Computed properties of PdO2 (R-3m)

PdO2 was built from NiO2 (R-3m) by replacing Ni by Pd.

VASP relaxed the cell in HSE06+D3, with PBE PAW potentials (O, Pd), a 520 eV cutoff, Gaussian smearing of 0.02 eV, 25% exact exchange screened at 0.2 1/Å, and energies, forces and stresses corrected to twice the k-points along each axis by r2SCAN's change. That geometry also served for RPA@r2SCAN (VASP). A copy was also relaxed with r2SCAN+D3(BJ) (our DFT code).

Computing times, on virtual CPUs of a shared AMD EPYC server
Method | k-points | One run
HSE06+D3 (VASP) | 6×6×6 | not given
r2SCAN+D3(BJ) (our DFT code) | 11×11×11 | 22 s on 1 CPU
r2SCAN+rVV10 (VASP) | 11×11×11 | not given
DD-RSH-CAM (VASP) | 6×6×6 | not given
RPA@r2SCAN (VASP) | n/a | not given
HSE06+BSE (VASP) | 12×12×12 | not given
PBEsol+DMFT (w2dynamics) | 18×18×18 | not given
One run is the wall time to compute the 3-atom cell from scratch, at fixed geometry with those k-points, plus any analysis of its bands, orbitals and charges, which differs between methods. One run of DD-RSH-CAM (VASP) leaves out the run for its permittivity. Semilocal runs correct the energies, forces and stresses of HSE06+D3 (VASP) for a coarse k-mesh, and a single run's time leaves them out. The time of a method with +BSE in its name includes its semilocal bands and screening, but not the run whose gap it borrows. The RPA's time for a cell covers about twenty starts of its program, on the primitive cell and several k-meshes, which count as one run. DMFT's k-points and times are for primitive cells, which can have fewer atoms, and one run covers its bands and all the iterations of its loop.

The RPA's numerical error is about 5 meV per atom in a crystal with a clear gap and 15 in one without, or at times three times that, so it doesn't resolve smaller differences. HSE06+D3 (VASP): In tests on layered crystals, this functional mostly had a layer's own lattice within 1%, but put the layers 2 to 3% too far apart. The HSE06+D3 k-mesh is coarse, which can put its gap about 0.05 eV off.

Method | Band gap (eV) | Formation energy (eV/atom) | Volume per atom (Å³) | Harmonic-mean electron mass (m_e)
HSE06+D3 | 2.73 | n/a | 11.59 | n/a
r2SCAN+D3(BJ) | 1.35 | −0.431 | 11.51 | 0.834
RPA@r2SCAN | n/a | −0.352 | n/a | n/a

In HSE06+D3 the gap is indirect. Dynamical mean-field theory (PBEsol+DMFT in w2dynamics; U = 5.2 eV and J = 0.7 eV on Pd d; a static U of 8 eV on O p) describes the paramagnet at 600 K. Such results depend on U and J, and a gap is typically 0.6 eV off. The paramagnet is an insulator, whose states are 45% Pd d just below the gap and 61% just above. It has a gap of about 1.8 eV and no large unscreened d moment. Excitons were added by the Bethe-Salpeter equation (HSE06+BSE, in VASP), on r2SCAN bands moved rigidly to the gap of HSE06+D3. In tests, such excitons' binding energies lay 10 to 90% above those of published calculations. The ions are held still. In a polar crystal their screening weakens the real binding, at times severalfold if it is well under 1 eV. The equation's k-mesh and limited bands can put its refractive index 5% off, or 10% near the absorption edge. HSE06's gap is often 1 to 3 eV too narrow in a wide-gap crystal, and about 1 eV in a thin film, which puts the excitons too low by as much, and an index up to 15% too high. In HSE06+BSE, the lowest direct exciton's binding energy is 0.47 eV, the lowest bright exciton's energy is 3.02 eV and the mean refractive index at 589 nm is 3.35. The binding energy counts from the smallest direct gap, and that exciton is dark or weak.

A sample of this composition has been made, with a cell that fits P42/mnm (quoted by Fabušová et al., 2020).

At 0 K, HSE06+D3 finds no imaginary vibration at the zone centre.

data_PdO2
_symmetry_space_group_name_H-M 'R-3m'
_symmetry_Int_Tables_number 166
_cell_length_a 3.025
_cell_length_b 3.025
_cell_length_c 13.16
_cell_angle_alpha 90
_cell_angle_beta 90
_cell_angle_gamma 120
loop_
_atom_site_label
_atom_site_fract_x
_atom_site_fract_y
_atom_site_fract_z
O1 0 0 0.2609
Pd1 0 0 0

Pd has 6 O at 1.99 Å.